Relaxed structures: Cd5HgS6

One point defect at a time was put into Cd5HgS6: S vacancy (site 3 of 6); Cd vacancy (site 1 of 5); Cd vacancy (site 3 of 5). The perfect cell has 24 atoms. Its lattice was held, and the atoms relaxed.

Cd5HgS6 (Cm), relaxed in PBEsol (GPAW):
{"group": "Cm", "cell": {"a": 21.41, "b": 4.125, "c": 7.137, "beta": 109.44}, "sites": [["Cd", "2a", 0.167, 0.5, 0.0005], ["Cd", "2a", 0.1673, 0, 0.5005], ["Cd", "2a", 0.3331, 0, 0.9991], ["Cd", "2a", 0.3332, 0.5, 0.5006], ["Cd", "2a", 0.4996, 0.5, 0.9987], ["Hg", "2a", 0.4998, 0, 0.5004], ["S", "2a", 0.0422, 0.5, 0.8788], ["S", "2a", 0.0426, 0, 0.3727], ["S", "2a", 0.2082, 0, 0.8749], ["S", "2a", 0.2084, 0.5, 0.3752], ["S", "2a", 0.3735, 0, 0.3736], ["S", "2a", 0.3749, 0.5, 0.8751]]}

A neutral S vacancy (site 3 of 6) in Cd5HgS6 (Cm), 24-atom cell, relaxed in PBEsol (GPAW):
23
Lattice="-2.3769 4.1252 6.7297 2.3769 4.1252 -6.7297 -10.705 -2.0626 -0.0032" pbc="T T T"
Cd -8.275 2.087 -6.659
S -5.909 2.143 -5.689
Hg 1.164 6.063 -3.462
Hg -9.404 0.107 -3.35
Cd -2.766 3.771 -3.179
Cd -5.441 2.244 -3.084
S -0.23 4.067 -2.559
S -6.989 0.187 -2.488
S -7.146 4.146 -2.514
Cd -3.697 2.146 -0.512
Cd -7.11 0.025 0.04
Cd -0.047 4.094 -0.029
Cd -7.231 4.206 0.029
Cd -3.594 6.321 0.076
S -1.359 2.044 0.685
S -8.382 2.096 0.838
S -4.77 4.148 0.763
S -1.18 6.198 0.827
S -4.751 0.13 0.93
Cd -4.434 3.568 3.144
Cd -8.408 2.142 3.37
S -6 2.008 4.249
S -2.283 4.122 4.239

A neutral Cd vacancy (site 1 of 5) in Cd5HgS6 (Cm), 24-atom cell, spin-polarized, relaxed in PBEsol (GPAW):
23
Lattice="-2.3769 4.1252 6.7297 2.3769 4.1252 -6.7297 -10.705 -2.0626 -0.0032" pbc="T T T"
Cd -5.958 2.065 -3.455
Cd -2.364 4.121 -3.358
S -7.135 0.012 -2.515
S -3.579 2.059 -2.525
S -7.138 4.117 -2.515
S 0.021 4.121 -2.51
Cd -7.179 -0.07 0.032
Cd -3.523 2.066 0.021
Cd -0.033 4.12 0.05
Cd -7.175 4.194 0.034
Cd -3.503 6.188 0.028
S -4.757 -0.002 0.837
S -1.143 1.998 0.791
S -8.316 2.062 0.834
S -4.751 4.132 0.849
S -8.446 6.187 0.795
S -1.126 6.251 0.794
Hg -1.237 2.148 3.281
Hg -1.228 6.096 3.283
Cd -8.338 2.064 3.366
Cd -4.695 4.131 3.39
S -5.938 2.068 4.211
S -2.374 4.125 4.339

A neutral Cd vacancy (site 3 of 5) in Cd5HgS6 (Cm), 24-atom cell, spin-polarized, relaxed in PBEsol (GPAW):
23
Lattice="-2.3769 4.1252 6.7297 2.3769 4.1252 -6.7297 -10.705 -2.0626 -0.0032" pbc="T T T"
Cd -8.256 2.067 -6.704
S -5.937 2.061 -5.835
Cd -2.447 4.059 -3.353
Hg -9.412 4.129 -3.325
S -3.694 2.064 -2.568
S -7.044 0.067 -2.536
S -7.063 4.059 -2.534
S -0.03 4.121 -2.533
Cd -3.587 2.063 -0.085
Cd -7.164 -0.05 -0.028
Cd -10.696 2.061 0.004
Cd -7.166 4.17 -0.025
Cd -3.597 6.19 -0.007
S -4.768 0.012 0.84
S -8.315 2.059 0.842
S -1.207 2.057 0.826
S -4.766 4.116 0.841
S -1.197 6.196 0.83
Cd -8.374 2.058 3.394
Hg -11.766 4.121 3.413
Cd -4.821 4.193 3.379
S -5.945 2.063 4.191
S -2.4 4.132 4.207
